Crystal record: ScPS2 (C2/c)

ScPS2 was modelled from ScBiS2 (C2/c) by replacing Bi by P.

How was it computed?
The geometry is from r2SCAN (our DFT code, 500 eV cutoff) under symmetry constraints. Values from PBEsol (our DFT code) and the machine-learned potential PET-OMAD-S follow a separate relaxation.

Computing times, on virtual CPUs of a shared AMD EPYC server
Method | k-points | One run
r2SCAN (our DFT code) | 10×6×10 | 1.7 min on 1 CPU
r2SCAN (VASP) | 10×6×10 | not given
PBEsol (our DFT code) | 10×6×10 | 60 s on 1 CPU
r2SCAN+SOC (our DFT code) | 10×6×10 | 76 s on 4 CPUs
OFR2 (VASP) | 10×6×10 | not given
HSE06 (our DFT code) | 8×5×8 | 53 s on 6 CPUs
PET-OMAD-S | n/a | under 1 s on 1 CPU
One run is the wall time to compute the 8-atom cell from scratch, at fixed geometry with those k-points, plus any analysis of its bands, orbitals and charges, which differs between methods.

An atom moved by 0.9 Å as the cell relaxed, so its bonds may not be those that it was built with. The cell's proportions changed by 33% as it relaxed. A machine-learned potential finds that this structure, once disturbed, distorts and gains at least 197 meV per atom. The formation energy's elemental references include orthorhombic P and the S8 molecule. The density of states is a broadened average over interpolated bands, and can be 20% or more from the value at the Fermi level itself.

Where are the atoms?
The crystal is monoclinic (C2/c). Its primitive cell in POSCAR format:
ScPS2
1.0
0 3.9001 0
-0.8604 0 6.1039
6.7351 -1.9501 -0.2905
S Sc P
4 2 2
Direct
0.3947 0.2993 0.2841
0.6053 0.7007 0.7159
0.1107 0.2007 0.7159
0.8893 0.7993 0.2841
0.5 0 0.5
0 0.5 0.5
0.9715 0.25 0
0.0285 0.75 0

What is known of its stability?
At 0 K, PET-OMAD-S finds it unstable, with imaginary vibration at the zone centre (down to 215i cm⁻¹).

What does the calculation predict?
Property | Method and value
Formation energy (eV/atom) | r2SCAN gives −1.005, PBEsol gives −0.933, PET-OMAD-S gives −0.922
Volume per atom (Å³) | r2SCAN gives 19.92, PBEsol gives 18.96, PET-OMAD-S gives 19.01
Density of states at E_F (states/eV per atom) | r2SCAN gives 0.40, PBEsol gives 0.37

It has no band gap in r2SCAN, and the states at the Fermi level are mainly Sc d and P p. It has none in HSE06 either.